Relaxed structures: ThAl4C4

One point defect at a time was put into ThAl4C4: C vacancy; Al vacancy; Th-on-Al antisite. The perfect cell has 27 atoms. Its lattice was held, and the atoms relaxed.

ThAl4C4 (I4/m), relaxed in r2SCAN:
{"group": "I4/m", "cell": {"a": 8.222, "c": 3.333}, "sites": [["Al", "8h", 0.1416, 0.6798, 0.5], ["C", "8h", 0.0892, 0.2525, 0.5], ["Th", "2a", 0, 0, 0]]}

ThAl4C4 (I4/m), relaxed in PBEsol:
{"group": "I4/m", "cell": {"a": 8.191, "c": 3.32}, "sites": [["Al", "8h", 0.1415, 0.6784, 0.5], ["C", "8h", 0.0888, 0.2504, 0.5], ["Th", "2a", 0, 0, 0]]}

A neutral C vacancy in ThAl4C4 (I4/m), 27-atom cell, relaxed in r2SCAN:
26
Lattice="4.111 4.111 -4.9988 4.111 -4.111 4.9988 -4.111 -4.111 -4.9988" pbc="T T T"
Al -1.137 -2.615 -5.034
C 0.752 -2.116 -4.99
Al 2.633 -1.17 -4.998
C 2.107 0.733 -5.009
Al -1.452 -5.306 -3.332
C 2.016 -4.866 -3.333
Al 1.478 -2.977 -3.333
C 3.413 -2.048 -3.333
Al 5.186 -1.264 -3.332
Th 0.038 -0.018 -3.333
Al 2.962 1.509 -3.333
C 4.879 2.062 -3.333
C -0.745 -6.138 -1.664
Al 1.152 -5.616 -1.678
C 0.752 -2.116 -1.675
Al 2.633 -1.17 -1.667
C 6.132 -0.766 -1.667
C 2.107 0.733 -1.656
Al 5.601 1.174 -1.669
Th 4.049 -4.12 -1.615
Al -1.137 -2.615 -1.631
Th 8.16 -0.009 -0.051
C 2.021 -4.877 0.001
Al 1.49 -2.937 0.003
C 3.366 -2.027 -0.002
Al 5.263 -1.505 0.011

A neutral C vacancy in ThAl4C4 (I4/m), 27-atom cell, relaxed in PBEsol:
26
Lattice="4.0955 4.0955 -4.9804 4.0955 -4.0955 4.9804 -4.0955 -4.0955 -4.9804" pbc="T T T"
Al -1.136 -2.624 -4.998
C 0.744 -2.085 -4.971
Al 2.634 -1.168 -4.978
C 2.083 0.725 -4.994
Al -1.432 -5.258 -3.32
C 2.022 -4.845 -3.32
Al 1.462 -2.966 -3.32
C 3.409 -2.072 -3.32
Al 5.162 -1.248 -3.32
Th 0.038 -0.011 -3.32
Al 2.955 1.491 -3.32
C 4.856 2.092 -3.32
C -0.738 -6.136 -1.66
Al 1.148 -5.589 -1.668
C 0.744 -2.085 -1.669
Al 2.634 -1.168 -1.663
C 6.13 -0.758 -1.664
Al 5.569 1.173 -1.667
Th 4.021 -4.114 -1.609
Al -1.136 -2.624 -1.642
C 2.083 0.725 -1.646
Th 8.116 -0.018 -0.051
C 2.034 -4.853 0.004
Al 1.474 -2.922 0.007
C 3.358 -2.04 0
Al 5.243 -1.493 0.008

A neutral Al vacancy in ThAl4C4 (I4/m), 27-atom cell, relaxed in r2SCAN:
26
Lattice="4.111 4.111 -4.9988 4.111 -4.111 4.9988 -4.111 -4.111 -4.9988" pbc="T T T"
Th -0.096 -0.153 -6.631
Th -3.908 -4.007 -4.999
C 0.782 -1.964 -4.999
Al 2.745 -1.09 -4.999
C 2.095 0.76 -4.999
Al 1.48 -2.944 -3.378
C 3.386 -2.028 -3.354
Al 5.315 -1.539 -3.357
Th -0.096 -0.153 -3.366
Al -1.436 -5.259 -3.305
C 2.017 -4.845 -3.322
Al 2.93 1.483 -3.344
C 4.84 2.038 -3.308
C -2.133 -3.42 -3.219
C 1.978 0.691 -1.78
Al -1.181 -2.628 -1.655
C 0.729 -2.073 -1.691
Al 2.675 -1.148 -1.693
C 6.128 -0.734 -1.677
C -0.725 -6.139 -1.645
Al 1.204 -5.65 -1.642
Al 5.591 1.167 -1.621
C 1.986 -4.801 0
Al 1.457 -2.89 0
C 3.353 -2 0
Al 5.27 -1.476 0

A neutral Al vacancy in ThAl4C4 (I4/m), 27-atom cell, relaxed in PBEsol:
26
Lattice="4.0955 4.0955 -4.9804 4.0955 -4.0955 4.9804 -4.0955 -4.0955 -4.9804" pbc="T T T"
Th -0.099 -0.118 -6.609
Th -3.929 -4.021 -4.98
C 0.751 -1.927 -4.98
Al 2.735 -1.096 -4.98
C 2.08 0.753 -4.98
Al 1.446 -2.925 -3.367
Al 5.299 -1.534 -3.356
Th -0.099 -0.118 -3.352
Al -1.416 -5.24 -3.304
C 2.019 -4.821 -3.308
C 3.376 -2.046 -3.337
Al 2.928 1.467 -3.322
C 4.823 2.058 -3.303
C -2.119 -3.41 -3.231
Al -1.168 -2.629 -1.658
C 0.727 -2.038 -1.678
Al 2.68 -1.144 -1.676
C 6.114 -0.726 -1.672
C 1.977 0.686 -1.749
C -0.72 -6.141 -1.643
Al 1.203 -5.629 -1.625
Al 5.542 1.17 -1.614
C 2.008 -4.785 0
Al 1.439 -2.887 0
C 3.357 -2.039 0
Al 5.254 -1.467 0

A neutral Th-on-Al antisite in ThAl4C4 (I4/m), 27-atom cell, relaxed in r2SCAN:
27
Lattice="4.111 4.111 -4.9988 4.111 -4.111 4.9988 -4.111 -4.111 -4.9988" pbc="T T T"
Th -0.915 -3.095 -4.999
C 0.983 -1.872 -4.999
Al 2.768 -1.05 -4.999
C 2.107 0.818 -4.999
C 2.009 -4.815 -3.357
Al 2.924 1.501 -3.358
Al 1.606 -2.897 -3.347
C 3.409 -2.013 -3.335
Al 5.268 -1.463 -3.303
C 4.82 1.964 -3.285
Al -1.592 -5.329 -3.231
C -2.223 -3.45 -3.109
C 1.888 0.661 -1.889
Al 2.519 -1.218 -1.768
C -0.702 -6.124 -1.663
Al 1.157 -5.574 -1.695
C 0.709 -2.147 -1.713
Al 5.717 1.214 -1.651
Th 4.13 -4.079 -1.646
Al -1.187 -2.611 -1.641
C 6.12 -0.704 -1.642
C 2.023 -4.899 0
Al 1.441 -2.968 0
C 3.291 -1.811 0
Al 5.28 -1.502 0
Th 8.097 -0.013 0
Th 4.13 -4.079 1.646

A neutral Th-on-Al antisite in ThAl4C4 (I4/m), 27-atom cell, relaxed in PBEsol:
27
Lattice="4.0955 4.0955 -4.9804 4.0955 -4.0955 4.9804 -4.0955 -4.0955 -4.9804" pbc="T T T"
Th -0.914 -3.082 -4.98
C 0.962 -1.833 -4.98
Al 2.773 -1.04 -4.98
C 2.08 0.812 -4.98
C 2.017 -4.796 -3.34
Al 1.586 -2.887 -3.342
C 3.401 -2.027 -3.331
Al 5.252 -1.455 -3.295
Al 2.913 1.486 -3.341
C 4.798 1.972 -3.273
Al -1.572 -5.305 -3.214
C -2.23 -3.439 -3.108
C 1.865 0.656 -1.872
Al 2.523 -1.209 -1.767
Al 1.157 -5.55 -1.685
C 0.703 -2.123 -1.707
C -0.694 -6.123 -1.649
Th 4.104 -4.06 -1.639
Al -1.183 -2.61 -1.64
C 6.112 -0.7 -1.64
Al 5.681 1.209 -1.638
C 2.047 -4.886 0
Al 1.432 -2.959 0
C 3.28 -1.819 0
Al 5.256 -1.487 0
Th 8.076 -0.021 0
Th 4.104 -4.06 1.639
